Relaxed structures: MnBi2Te4

In a sheet of MnBi2Te4, every Te atom was replaced by S or Se. Each began in the structure of MnBi2Te4, and the atoms and the in-plane lattice relaxed within its symmetry.

A sheet of MnBi2S4, spin-polarized, relaxed in PBE (VASP):
7
Lattice="3.9433 0 0 -1.9717 3.415 0 0 0 22.5233" pbc="T T F"
S 0 0 6.453
Bi 0 2.277 7.939
S 1.972 1.138 9.921
Mn 0 0 11.262
S 0 2.277 12.603
Bi 1.972 1.138 14.584
S 0 0 16.07

A sheet of MnBi2Se4, spin-polarized, relaxed in PBE (VASP):
7
Lattice="4.0915 0 0 -2.0457 3.5433 0 0 0 23.0266" pbc="T T F"
Se 0 0 6.446
Bi 0 2.362 8.042
Se 2.046 1.181 10.102
Mn 0 0 11.513
Se 0 2.362 12.925
Bi 2.046 1.181 14.985
Se 0 0 16.581
